Relaxed structures: BaPtCuZn

In BaPtCuZn, every Pt atom was replaced by Ag or Au. Each began in the structure of BaPtCuZn, and the atoms and the lattice relaxed within its symmetry.

BaPtCuZn (R3m), relaxed in r2SCAN (our DFT code) (doubtful: two programs disagree under PBEsol):
{"group": "R3m", "cell": {"a": 4.392, "c": 16.547}, "sites": [["Ba", "3a", 0, 0, 0.9999], ["Cu", "3a", 0, 0, 0.8153], ["Pt", "3a", 0, 0, 0.1924], ["Zn", "3a", 0, 0, 0.5066]]}

BaPtCuZn (R3m), relaxed in PBEsol (our DFT code) (doubtful: two programs disagree under PBEsol):
{"group": "R3m", "cell": {"a": 4.362, "c": 16.256}, "sites": [["Ba", "3a", 0, 0, 0.9999], ["Cu", "3a", 0, 0, 0.8145], ["Pt", "3a", 0, 0, 0.1934], ["Zn", "3a", 0, 0, 0.5065]]}

BaPtCuZn (R3m), relaxed in r2SCAN+SOC (our DFT code):
{"group": "R3m", "cell": {"a": 4.391, "c": 16.55}, "sites": [["Ba", "3a", 0, 0, 0.0004], ["Cu", "3a", 0, 0, 0.1842], ["Pt", "3a", 0, 0, 0.8082], ["Zn", "3a", 0, 0, 0.4928]]}

BaPtCuZn (R3m), relaxed in TM (VASP):
{"group": "R3m", "cell": {"a": 4.364, "c": 16.34}, "sites": [["Ba", "3a", 0, 0, 0.9999], ["Cu", "3a", 0, 0, 0.1855], ["Pt", "3a", 0, 0, 0.8064], ["Zn", "3a", 0, 0, 0.4939]]}

BaPtCuZn (R3m), relaxed in AM05 (SIESTA):
{"group": "R3m", "cell": {"a": 4.353, "c": 16.193}, "sites": [["Ba", "3a", 0, 0, 0.9994], ["Cu", "3a", 0, 0, 0.1864], ["Pt", "3a", 0, 0, 0.8056], ["Zn", "3a", 0, 0, 0.4942]]}

BaAgCuZn (R3m), relaxed in PBEsol (our DFT code):
{"group": "R3m", "cell": {"a": 4.427, "c": 16.616}, "sites": [["Ag", "3a", 0, 0, 0.1983], ["Ba", "3a", 0, 0, 0.0055], ["Cu", "3a", 0, 0, 0.8143], ["Zn", "3a", 0, 0, 0.4962]]}

BaAgCuZn (R3m), relaxed in AM05 (SIESTA):
{"group": "R3m", "cell": {"a": 4.414, "c": 16.476}, "sites": [["Ag", "3a", 0, 0, 0.1988], ["Ba", "3a", 0, 0, 0.005], ["Cu", "3a", 0, 0, 0.8137], ["Zn", "3a", 0, 0, 0.4968]]}

BaAuCuZn (R3m), relaxed in PBEsol (our DFT code):
{"group": "R3m", "cell": {"a": 4.421, "c": 16.512}, "sites": [["Au", "3a", 0, 0, 0.1979], ["Ba", "3a", 0, 0, 0.0032], ["Cu", "3a", 0, 0, 0.8138], ["Zn", "3a", 0, 0, 0.4994]]}

BaAuCuZn (R3m), relaxed in r2SCAN+SOC (our DFT code):
{"group": "R3m", "cell": {"a": 4.445, "c": 16.823}, "sites": [["Au", "3a", 0, 0, 0.1971], ["Ba", "3a", 0, 0, 0.0028], ["Cu", "3a", 0, 0, 0.8144], ["Zn", "3a", 0, 0, 0.5001]]}

BaAuCuZn (R3m), relaxed in TM (VASP):
{"group": "R3m", "cell": {"a": 4.418, "c": 16.602}, "sites": [["Au", "3a", 0, 0, 0.1986], ["Ba", "3a", 0, 0, 0.0042], ["Cu", "3a", 0, 0, 0.8141], ["Zn", "3a", 0, 0, 0.4975]]}

BaAuCuZn (R3m), relaxed in AM05 (SIESTA):
{"group": "R3m", "cell": {"a": 4.407, "c": 16.418}, "sites": [["Au", "3a", 0, 0, 0.8013], ["Ba", "3a", 0, 0, 0.9969], ["Cu", "3a", 0, 0, 0.1873], ["Zn", "3a", 0, 0, 0.5002]]}
